Relaxed structures: Na2CuO2

Films of Na2CuO2 with (010) faces were cut to different thicknesses. Each has the bulk's composition, and bare surfaces. The in-plane lattice was held at the bulk's, and all atoms relaxed.

Na2CuO2 (Immm), spin-polarized, relaxed in RPBE (SIESTA) (doubtful):
{"group": "Immm", "cell": {"a": 3.061, "b": 4.612, "c": 10.081}, "sites": [["Cu", "2a", 0, 0, 0], ["Na", "4i", 0, 0, 0.3155], ["O", "4j", 0, 0.5, 0.3685]]}

The (010) surface of Na2CuO2 (Immm), 4.5 Å film, spin-polarized, relaxed in PBE (VASP):
10
Lattice="9.9239 0 0 0 3.0006 0 0 0 15.272" pbc="T T F"
Na 2.067 1.5 6.397
Na 7.856 1.5 6.397
O 3.694 0 6.717
O 6.23 0 6.717
Cu 4.962 1.5 6.689
Cu 0 0 8.583
O 1.268 1.5 8.555
O 8.656 1.5 8.555
Na 2.894 0 8.875
Na 7.029 0 8.875

The (010) surface of Na2CuO2 (Immm), 4.5 Å film, spin-polarized, relaxed in RPBE (SIESTA) (doubtful):
10
Lattice="10.0875 0 0 0 3.0608 0 0 0 15.272" pbc="T T F"
Na 2.098 1.53 6.406
Na 7.989 1.53 6.406
O 3.747 0 6.692
O 6.34 0 6.692
Cu 5.044 1.53 6.662
Cu 0 0 8.61
O 1.296 1.53 8.58
O 8.791 1.53 8.58
Na 2.945 0 8.866
Na 7.142 0 8.866

The (010) surface of Na2CuO2 (Immm), 6.8 Å film, spin-polarized, relaxed in PBE (VASP):
15
Lattice="9.9239 0 0 0 3.0006 0 0 0 17.544" pbc="T T F"
O 3.683 0 6.544
O 6.241 0 6.544
Na 2.022 1.5 6.472
Cu 4.962 1.5 6.478
Na 7.902 1.5 6.472
Cu 0 0 8.772
Na 3.141 0 8.772
Na 6.783 0 8.772
O 1.318 1.5 8.772
O 8.606 1.5 8.772
O 3.683 0 11
O 6.241 0 11
Na 2.022 1.5 11.072
Cu 4.962 1.5 11.066
Na 7.902 1.5 11.072

The (010) surface of Na2CuO2 (Immm), 6.8 Å film, spin-polarized, relaxed in RPBE (SIESTA) (doubtful):
15
Lattice="10.0875 0 0 0 3.0608 0 0 0 17.544" pbc="T T F"
Cu 5.044 1.53 6.425
O 3.737 0 6.502
O 6.351 0 6.502
Na 2.066 1.53 6.494
Na 8.022 1.53 6.494
Cu 0 0 8.772
Na 3.245 0 8.772
Na 6.842 0 8.772
O 1.343 1.53 8.772
O 8.744 1.53 8.772
O 3.737 0 11.042
O 6.351 0 11.042
Na 2.066 1.53 11.05
Cu 5.044 1.53 11.119
Na 8.022 1.53 11.05

The (010) surface of Na2CuO2 (Immm), 9.1 Å film, spin-polarized, relaxed in PBE (VASP):
20
Lattice="9.9239 0 0 0 3.0006 0 0 0 19.816" pbc="T T F"
Na 2.029 1.5 6.453
Cu 4.962 1.5 6.521
Na 7.895 1.5 6.453
O 3.69 0 6.583
O 6.234 0 6.583
Cu 0 0 8.684
O 1.318 1.5 8.708
O 8.606 1.5 8.708
Na 3.129 0 8.811
Na 6.795 0 8.811
Na 1.833 1.5 11.005
Na 8.091 1.5 11.005
O 3.644 0 11.108
O 6.28 0 11.108
Cu 4.962 1.5 11.132
O 1.272 1.5 13.233
O 8.652 1.5 13.233
Cu 0 0 13.295
Na 2.933 0 13.363
Na 6.991 0 13.363

The (010) surface of Na2CuO2 (Immm), 9.1 Å film, spin-polarized, relaxed in RPBE (SIESTA) (doubtful):
20
Lattice="10.0875 0 0 0 3.0608 0 0 0 19.816" pbc="T T F"
O 3.743 0 6.53
O 6.344 0 6.53
Na 2.085 1.53 6.468
Cu 5.044 1.53 6.456
Na 8.003 1.53 6.468
Cu 0 0 8.651
O 1.338 1.53 8.686
O 8.749 1.53 8.686
Na 3.218 0 8.808
Na 6.87 0 8.808
Na 1.826 1.53 11.008
Na 8.261 1.53 11.008
O 3.706 0 11.13
O 6.382 0 11.13
Cu 5.044 1.53 11.165
Na 2.959 0 13.348
Na 7.129 0 13.348
O 1.3 1.53 13.286
O 8.787 1.53 13.286
Cu 0 0 13.36
